YCu2InO4 (P-3m1)

YCu2InO4 was built from ScCu2InO4 (P-3m1; itself made from CuInO2 by substitution) by replacing Sc by Y.

Method
PBEsol: plane-wave DFT (VASP), gave the structure
HSE06: hybrid DFT (VASP), at the PBEsol geometry
MACE-MPA-0: machine-learned potential, relaxed for itself

Computing times, on virtual CPUs of a shared server
Method | k-points | One run
PBEsol (VASP) | 9×9×2 | 2.7 min on 1 CPU
HSE06 (VASP) | 5×5×1 | 5.2 min on 4 CPUs
MACE-MPA-0 | n/a | under 1 s on 1 CPU
One run is the wall time to compute the 8-atom cell from scratch, at fixed geometry with those k-points, plus any analysis of its bands, orbitals and charges, which differs between methods.

Properties
Band gap (eV): PBEsol gives 0.62, HSE06 gives 1.96
Formation energy (eV/atom): PBEsol gives −1.805, MACE-MPA-0 gives −1.880
Volume per atom (Å³): PBEsol gives 14.42, MACE-MPA-0 gives 15.25
Bulk modulus (GPa): MACE-MPA-0 gives 113
Harmonic-mean electron mass (m_e): PBEsol gives 0.472

In PBEsol the gap is indirect; the valence edge is mainly Cu d; the conduction edge is mainly In s, Cu d and O s. mBJ in the program VASP has no result, as it failed a test of convergence.

Stability
At 0 K, MACE-MPA-0 finds no imaginary vibration in a supercell of 32 atoms.

Structure
The crystal is trigonal (P-3m1). Its primitive cell in JSON:
{"lattice_angstrom": [[1.7101, -2.962, 0.0], [1.7101, 2.962, 0.0], [0.0, 0.0, 11.3906]], "species": ["O", "O", "O", "O", "Y", "Cu", "Cu", "In"], "fractional": [[0.6667, 0.3333, 0.0932], [0.3333, 0.6667, 0.5883], [0.6667, 0.3333, 0.4117], [0.3333, 0.6667, 0.9068], [0.0, 0.0, 0.0], [0.3333, 0.6667, 0.7481], [0.6667, 0.3333, 0.2519], [0.0, 0.0, 0.5]]}

Y has 6 O at 2.24 Å; In has 6 O at 2.22 Å.